Computed properties of MgV2Te4 (C2/m)

MgV2Te4 was modelled from MgV2Se4 (C2/m) by replacing Se by Te.

Method
Structure relaxed by r2SCAN in a DFT program. Relaxed separately: the hybrid HSE06, PBEsol and the machine-learned potential SevenNet-l3i5.

Computing times, on virtual CPUs of a shared AMD EPYC server
Method | k-points | One run
r2SCAN | 11×7×11 | 3.5 min on 6 CPUs
PBEsol | 11×7×11 | 2.7 min on 2 CPUs
r2SCAN (second run) | 11×7×11 | 3.4 min on 4 CPUs
HISS | 10×7×10 | 2.6 min on 16 CPUs
HSE06 | 10×7×10 | 2.2 min on 16 CPUs
SevenNet-l3i5 | n/a | under 1 s on 1 CPU
PBEsol+DMFT (w2dynamics) | 8×6×8 | not given
One run is the wall time to compute the 7-atom cell from scratch, at fixed geometry with those k-points, plus any analysis of its bands, orbitals and charges, which differs between methods. DMFT's k-points and times are for primitive cells, which can have fewer atoms, and one run covers its bands and all the iterations of its loop.

Spin-orbit coupling is left out of the properties listed below, though the crystal holds Te. Bulk MgV2Te4 was computed with parallel spins. At its relaxed geometry under PBEsol, the lower of two antiparallel starts ends within 15 meV per magnetic atom, so the true order is left open.

Structure
data_MgV2Te4
_symmetry_space_group_name_H-M 'C2/m'
_symmetry_Int_Tables_number 12
_cell_length_a 14.833
_cell_length_b 4.002
_cell_length_c 6.759
_cell_angle_alpha 90
_cell_angle_beta 115.24
_cell_angle_gamma 90
loop_
_atom_site_label
_atom_site_fract_x
_atom_site_fract_y
_atom_site_fract_z
Mg1 0 0 0
V1 0.253 0 0.2951
Te1 0.1206 0 0.4688
Te2 0.3555 0 0.0145

Stability
At 0 K, r2SCAN finds no imaginary vibration at the zone centre.

Properties
Property | r2SCAN | HSE06 | PBEsol | SevenNet-l3i5
Band gap (eV) | 0.12 | 0.14 | 0.12 | n/a
Formation energy (eV/atom) | −0.686 | −0.824 | −0.436 | −0.471
Spin moment per atom (μB) | 0.57 | 0.57 | 0.57 | n/a
Volume per atom (Å³) | 25.93 | 25.64 | 24.60 | 25.65
Bulk modulus (GPa) | n/a | n/a | 51 | 39
Shear modulus (GPa) | n/a | n/a | 29 | 19

The r2SCAN gap is so narrow that the bands may be crossed or inverted. The hybrid HISS in a DFT program disagrees on the band gap, giving 0.44 eV. Dynamical mean-field theory (PBEsol+DMFT in w2dynamics; U = 4.9 eV and J = 0.64 eV on V d; a static U of 2 eV on Te p) describes the paramagnet at 600 K. Such results depend on U and J, and some true Mott insulators stay metals. The paramagnet is a bad metal, in which d electrons of V scatter too strongly to form quasiparticles, so it has no mass enhancement. It has unscreened d moments of up to 2.3 μB.